Relaxed structures: WMo3Se4Te4

In WMo3Se4Te4, every Mo atom was replaced by Ti, V, Nb or Ta. Each began in the structure of WMo3Se4Te4, and the atoms and the lattice relaxed within its symmetry.

WTi3Se4Te4 (P3m1), held on the lattice of WMo3Se4Te4, relaxed in rVV10:
{"group": "P3m1", "cell": {"a": 3.472, "c": 27.398}, "sites": [["Se", "1a", 0, 0, 0.1938], ["Se", "1c", "2/3", "1/3", 0.3073], ["Se", "1c", "2/3", "1/3", 0.428], ["Se", "1c", "2/3", "1/3", 0.9443], ["Te", "1a", 0, 0, 0.0649], ["Te", "1a", 0, 0, 0.5479], ["Te", "1a", 0, 0, 0.6879], ["Te", "1c", "2/3", "1/3", 0.8155], ["Ti", "1a", 0, 0, 0.8876], ["Ti", "1c", "2/3", "1/3", 0.1371], ["Ti", "1c", "2/3", "1/3", 0.618], ["W", "1a", 0, 0, 0.3677]]}
